Relaxed structures: Ga2NP

One point defect at a time was put into Ga2NP: N vacancy (site 1 of 3); Ga-on-P antisite (site 3 of 3). The perfect cell has 36 atoms. Its lattice was held, and the atoms relaxed.

Ga2NP (P3m1), relaxed in PBEsol (VASP):
{"group": "P3m1", "cell": {"a": 3.514, "c": 17.345}, "sites": [["Ga", "1a", 0, 0, 0.1793], ["Ga", "1a", 0, 0, 0.5129], ["Ga", "1a", 0, 0, 0.7981], ["Ga", "1c", "2/3", "1/3", 0.3693], ["Ga", "1c", "2/3", "1/3", 0.6554], ["Ga", "1c", "2/3", "1/3", 0.9896], ["N", "1a", 0, 0, 0.625], ["N", "1c", "2/3", "1/3", 0.4822], ["N", "1c", "2/3", "1/3", 0.7675], ["P", "1a", 0, 0, 0.313], ["P", "1a", 0, 0, 0.9342], ["P", "1c", "2/3", "1/3", 0.1237]]}

A neutral N vacancy (site 1 of 3) in Ga2NP (P3m1), 36-atom cell, spin-polarized, relaxed in PBEsol (VASP):
{"group": "P31m", "cell": {"a": 6.086, "c": 17.345}, "sites": [["Ga", "1a", 0, 0, 0.2045], ["Ga", "1a", 0, 0, 0.4695], ["Ga", "1a", 0, 0, 0.821], ["Ga", "2b", "1/3", "2/3", 0.2026], ["Ga", "2b", "1/3", "2/3", 0.4895], ["Ga", "2b", "1/3", "2/3", 0.8195], ["Ga", "3c", 0, 0.3299, 0.629], ["Ga", "3c", 0, 0.3324, 0.011], ["Ga", "3c", 0, 0.3621, 0.3468], ["N", "2b", "1/3", "2/3", 0.3765], ["N", "3c", 0, 0.3324, 0.235], ["N", "3c", 0, 0.337, 0.5165], ["P", "1a", 0, 0, 0.0676], ["P", "1a", 0, 0, 0.6876], ["P", "2b", "1/3", "2/3", 0.0665], ["P", "2b", "1/3", "2/3", 0.6857], ["P", "3c", 0, 0.3342, 0.8765]]}

A neutral Ga-on-P antisite (site 3 of 3) in Ga2NP (P3m1), 36-atom cell, relaxed in PBEsol (VASP):
{"group": "P31m", "cell": {"a": 6.086, "c": 17.345}, "sites": [["Ga", "1a", 0, 0, 0.0764], ["Ga", "1a", 0, 0, 0.2097], ["Ga", "1a", 0, 0, 0.4861], ["Ga", "1a", 0, 0, 0.8202], ["Ga", "2b", "1/3", "2/3", 0.2051], ["Ga", "2b", "1/3", "2/3", 0.4884], ["Ga", "2b", "1/3", "2/3", 0.8162], ["Ga", "3c", 0, 0.3295, 0.0047], ["Ga", "3c", 0, 0.3307, 0.6292], ["Ga", "3c", 0, 0.3387, 0.3472], ["N", "1a", 0, 0, 0.3744], ["N", "2b", "1/3", "2/3", 0.3777], ["N", "3c", 0, 0.3317, 0.5175], ["N", "3c", 0, 0.3439, 0.2362], ["P", "1a", 0, 0, 0.6872], ["P", "2b", "1/3", "2/3", 0.0654], ["P", "2b", "1/3", "2/3", 0.6841], ["P", "3c", 0, 0.3374, 0.8725]]}
